Relaxed structures: WMoTe4

In WMoTe4, every Te atom was replaced by S or Se. Each began in the structure of WMoTe4, and the atoms and the lattice relaxed within its symmetry.

WMoTe4 (P-6m2), relaxed in PBE+D3(BJ) (VASP):
{"group": "P-6m2", "cell": {"a": 3.497, "c": 13.711}, "sites": [["Mo", "1a", 0, 0, 0], ["Te", "2g", 0, 0, 0.3666], ["Te", "2h", "1/3", "2/3", 0.1325], ["W", "1d", "1/3", "2/3", 0.5]]}

WMoTe4 (P-6m2), relaxed in PBEsol+D3(BJ) (our DFT code):
{"group": "P-6m2", "cell": {"a": 3.435, "c": 13.363}, "sites": [["Mo", "1a", 0, 0, 0], ["Te", "2g", 0, 0, 0.3633], ["Te", "2h", "1/3", "2/3", 0.1358], ["W", "1d", "1/3", "2/3", 0.5]]}

WMoTe4 (P-6m2), relaxed in r2SCAN+D3(BJ)-ATM (our DFT code):
{"group": "P-6m2", "cell": {"a": 3.543, "c": 14.25}, "sites": [["Mo", "1a", 0, 0, 0], ["Te", "2g", 0, 0, 0.3739], ["Te", "2h", "1/3", "2/3", 0.1258], ["W", "1d", "1/3", "2/3", 0.5]]}

WMoS4 (P-6m2), relaxed in PBEsol+D3(BJ) (our DFT code):
{"group": "P-6m2", "cell": {"a": 3.112, "c": 11.741}, "sites": [["Mo", "1a", 0, 0, 0], ["S", "2g", 0, 0, 0.366], ["S", "2h", "1/3", "2/3", 0.133], ["W", "1d", "1/3", "2/3", 0.5]]}

WMoS4 (P-6m2), relaxed in r2SCAN+D3(BJ)-ATM (our DFT code):
{"group": "P-6m2", "cell": {"a": 3.172, "c": 12.516}, "sites": [["Mo", "1a", 0, 0, 0], ["S", "2g", 0, 0, 0.3753], ["S", "2h", "1/3", "2/3", 0.1242], ["W", "1d", "1/3", "2/3", 0.5]]}

WMoSe4 (P-6m2), relaxed in PBE+D3(BJ) (VASP):
{"group": "P-6m2", "cell": {"a": 3.279, "c": 12.758}, "sites": [["Mo", "1a", 0, 0, 0], ["Se", "2g", 0, 0, 0.3678], ["Se", "2h", "1/3", "2/3", 0.1313], ["W", "1d", "1/3", "2/3", 0.5]]}

WMoSe4 (P-6m2), relaxed in PBEsol+D3(BJ) (our DFT code):
{"group": "P-6m2", "cell": {"a": 3.229, "c": 12.382}, "sites": [["Mo", "1a", 0, 0, 0], ["Se", "2g", 0, 0, 0.3641], ["Se", "2h", "1/3", "2/3", 0.1348], ["W", "1d", "1/3", "2/3", 0.5]]}

WMoSe4 (P-6m2), relaxed in r2SCAN+D3(BJ)-ATM (our DFT code):
{"group": "P-6m2", "cell": {"a": 3.305, "c": 13.191}, "sites": [["Mo", "1a", 0, 0, 0], ["Se", "2g", 0, 0, 0.3739], ["Se", "2h", "1/3", "2/3", 0.1255], ["W", "1d", "1/3", "2/3", 0.5]]}
